Relaxed structures: BaMgAg2Al

In BaMgAg2Al, every Al atom was replaced by Si or In. Each began in the structure of BaMgAg2Al, and the atoms and the lattice relaxed within its symmetry.

BaMgAg2Al (I-4m2), relaxed in AM05 (Quantum ESPRESSO):
{"group": "I-4m2", "cell": {"a": 4.503, "c": 11.995}, "sites": [["Ag", "4e", 0, 0, 0.379], ["Al", "2c", 0, 0.5, 0.25], ["Ba", "2a", 0, 0, 0], ["Mg", "2d", 0, 0.5, 0.75]]}

BaMgAg2Al (I-4m2), relaxed in N12 (VASP):
{"group": "I-4m2", "cell": {"a": 4.473, "c": 12.15}, "sites": [["Ag", "4e", 0, 0, 0.3802], ["Al", "2c", 0, 0.5, 0.25], ["Ba", "2a", 0, 0, 0], ["Mg", "2d", 0, 0.5, 0.75]]}

BaMgAg2Al (I-4m2), relaxed in HISS (our DFT code):
{"group": "I-4m2", "cell": {"a": 4.542, "c": 12.45}, "sites": [["Ag", "4e", 0, 0, 0.3781], ["Al", "2c", 0, 0.5, 0.25], ["Ba", "2a", 0, 0, 0], ["Mg", "2d", 0, 0.5, 0.75]]}

BaMgAg2Al (I-4m2), relaxed in HSE06 (our DFT code):
{"group": "I-4m2", "cell": {"a": 4.538, "c": 12.424}, "sites": [["Ag", "4e", 0, 0, 0.378], ["Al", "2c", 0, 0.5, 0.25], ["Ba", "2a", 0, 0, 0], ["Mg", "2d", 0, 0.5, 0.75]]}

BaMgAg2Si (I-4m2), relaxed in PBEsol (our DFT code):
{"group": "I-4m2", "cell": {"a": 4.515, "c": 11.264}, "sites": [["Ag", "4e", 0, 0, 0.3741], ["Ba", "2a", 0, 0, 0], ["Mg", "2d", 0, 0.5, 0.75], ["Si", "2c", 0, 0.5, 0.25]]}

BaMgAg2Si (I-4m2), relaxed in AM05 (Quantum ESPRESSO):
{"group": "I-4m2", "cell": {"a": 4.527, "c": 11.272}, "sites": [["Ag", "4e", 0, 0, 0.3735], ["Ba", "2a", 0, 0, 0], ["Mg", "2d", 0, 0.5, 0.75], ["Si", "2c", 0, 0.5, 0.25]]}

BaMgAg2Si (I-4m2), relaxed in N12 (VASP):
{"group": "I-4m2", "cell": {"a": 4.497, "c": 11.304}, "sites": [["Ag", "4e", 0, 0, 0.3736], ["Ba", "2a", 0, 0, 0], ["Mg", "2d", 0, 0.5, 0.75], ["Si", "2c", 0, 0.5, 0.25]]}

BaMgAg2Si (I-4m2), relaxed in HISS (our DFT code):
{"group": "I-4m2", "cell": {"a": 4.571, "c": 11.521}, "sites": [["Ag", "4e", 0, 0, 0.3721], ["Ba", "2a", 0, 0, 0], ["Mg", "2d", 0, 0.5, 0.75], ["Si", "2c", 0, 0.5, 0.25]]}

BaMgAg2Si (I-4m2), relaxed in HSE06 (our DFT code):
{"group": "I-4m2", "cell": {"a": 4.57, "c": 11.531}, "sites": [["Ag", "4e", 0, 0, 0.3726], ["Ba", "2a", 0, 0, 0], ["Mg", "2d", 0, 0.5, 0.75], ["Si", "2c", 0, 0.5, 0.25]]}

BaMgAg2In (I-4m2), relaxed in PBEsol (our DFT code):
{"group": "I-4m2", "cell": {"a": 4.549, "c": 12.385}, "sites": [["Ag", "4e", 0, 0, 0.3867], ["Ba", "2a", 0, 0, 0], ["In", "2c", 0, 0.5, 0.25], ["Mg", "2d", 0, 0.5, 0.75]]}

BaMgAg2In (I-4m2), relaxed in AM05 (Quantum ESPRESSO):
{"group": "I-4m2", "cell": {"a": 4.564, "c": 12.405}, "sites": [["Ag", "4e", 0, 0, 0.3864], ["Ba", "2a", 0, 0, 0], ["In", "2c", 0, 0.5, 0.25], ["Mg", "2d", 0, 0.5, 0.75]]}

BaMgAg2In (I-4m2), relaxed in N12 (VASP):
{"group": "I-4m2", "cell": {"a": 4.55, "c": 12.623}, "sites": [["Ag", "4e", 0, 0, 0.3877], ["Ba", "2a", 0, 0, 0], ["In", "2c", 0, 0.5, 0.25], ["Mg", "2d", 0, 0.5, 0.75]]}

BaMgAg2In (I-4m2), relaxed in HISS (our DFT code):
{"group": "I-4m2", "cell": {"a": 4.605, "c": 12.839}, "sites": [["Ag", "4e", 0, 0, 0.3864], ["Ba", "2a", 0, 0, 0], ["In", "2c", 0, 0.5, 0.25], ["Mg", "2d", 0, 0.5, 0.75]]}

BaMgAg2In (I-4m2), relaxed in HSE06 (our DFT code):
{"group": "I-4m2", "cell": {"a": 4.606, "c": 12.822}, "sites": [["Ag", "4e", 0, 0, 0.3865], ["Ba", "2a", 0, 0, 0], ["In", "2c", 0, 0.5, 0.25], ["Mg", "2d", 0, 0.5, 0.75]]}

BaMgAg2Si (I-4m2), held on the lattice of BaMgAg2Al, relaxed in r2SCAN (our DFT code):
{"group": "I-4m2", "cell": {"a": 4.532, "c": 12.202}, "sites": [["Ag", "4e", 0, 0, 0.3728], ["Ba", "2a", 0, 0, 0], ["Mg", "2d", 0, 0.5, 0.75], ["Si", "2c", 0, 0.5, 0.25]]}

BaMgAg2Si (I-4m2), held on the lattice of BaMgAg2Al, relaxed in PBEsol (our DFT code):
{"group": "I-4m2", "cell": {"a": 4.492, "c": 11.969}, "sites": [["Ag", "4e", 0, 0, 0.3753], ["Ba", "2a", 0, 0, 0], ["Mg", "2d", 0, 0.5, 0.75], ["Si", "2c", 0, 0.5, 0.25]]}

BaMgAg2Si (I-4m2), held on the lattice of BaMgAg2Al, relaxed in AM05 (Quantum ESPRESSO):
{"group": "I-4m2", "cell": {"a": 4.503, "c": 11.995}, "sites": [["Ag", "4e", 0, 0, 0.3742], ["Ba", "2a", 0, 0, 0], ["Mg", "2d", 0, 0.5, 0.75], ["Si", "2c", 0, 0.5, 0.25]]}

BaMgAg2Si (I-4m2), held on the lattice of BaMgAg2Al, relaxed in N12 (VASP):
{"group": "I-4m2", "cell": {"a": 4.472, "c": 12.151}, "sites": [["Ag", "4e", 0, 0, 0.3743], ["Ba", "2a", 0, 0, 0], ["Mg", "2d", 0, 0.5, 0.75], ["Si", "2c", 0, 0.5, 0.25]]}

BaMgAg2Si (I-4m2), held on the lattice of BaMgAg2Al, relaxed in HISS (our DFT code):
{"group": "I-4m2", "cell": {"a": 4.542, "c": 12.449}, "sites": [["Ag", "4e", 0, 0, 0.3715], ["Ba", "2a", 0, 0, 0], ["Mg", "2d", 0, 0.5, 0.75], ["Si", "2c", 0, 0.5, 0.25]]}

BaMgAg2Si (I-4m2), held on the lattice of BaMgAg2Al, relaxed in HSE06 (our DFT code):
{"group": "I-4m2", "cell": {"a": 4.538, "c": 12.422}, "sites": [["Ag", "4e", 0, 0, 0.3721], ["Ba", "2a", 0, 0, 0], ["Mg", "2d", 0, 0.5, 0.75], ["Si", "2c", 0, 0.5, 0.25]]}
